Hexagonal Co2PtNiP2 from first principles

The starting structure is that of MnNiP (P-62m), with half of the Ni replaced by Pt and Mn replaced by Co in one ordered arrangement.

Structure relaxed by PBE in a DFT program. Also run on that structure: r2SCAN. Relaxed separately: the machine-learned potential SevenNet-l3i5.

Computing times, on virtual CPUs of a shared Intel Xeon (Granite Rapids) server
Method | k-points | One run
PBE | 6×6×5 | 73 s on 4 CPUs
r2SCAN | 6×6×5 | 2.3 min on 1 CPU
SevenNet-l3i5 | n/a | 1.5 s on 1 CPU
One run is the wall time to compute the 18-atom cell from scratch, at fixed geometry with those k-points, plus any analysis of its bands, orbitals and charges, which differs between methods.

A machine-learned potential finds that this structure, once disturbed, distorts and gains at least 143 meV per atom. The density of states is a broadened average over interpolated bands, and can be 20% or more from the value at the Fermi level itself. The properties listed below are for a state with no moment on Co or Ni. The formation energy's elemental references include orthorhombic P.

The crystal is hexagonal (P-62m). Its primitive cell in POSCAR format:
Co2PtNiP2
1.0
6.1462 0 0
-3.0731 5.3228 0
0 0 6.6022
P Co Ni Pt
6 6 3 3
Direct
0 0 0.7207
0.3333 0.6667 0
0.6667 0.3333 0
0 0 0.2793
0.3333 0.6667 0.5
0.6667 0.3333 0.5
0.6226 0 0.7239
0 0.6226 0.7239
0.3774 0.3774 0.7239
0.6226 0 0.2761
0 0.6226 0.2761
0.3774 0.3774 0.2761
0.2813 0 0.5
0 0.2813 0.5
0.7187 0.7187 0.5
0.2736 0 0
0 0.2736 0
0.7264 0.7264 0

Property | Method and value
Formation energy (eV/atom) | PBE gives −0.339, SevenNet-l3i5 gives −0.378
Volume per atom (Å³) | PBE gives 12.00, SevenNet-l3i5 gives 12.08
Density of states within 0.4 eV of E_F (states/eV per atom) | PBE gives 0.56, r2SCAN gives 0.48

It has no band gap in PBE, and the states at the Fermi level are mainly Co d.

At 0 K, SevenNet-l3i5 finds it unstable, with imaginary vibration at the zone centre (down to 134i cm⁻¹).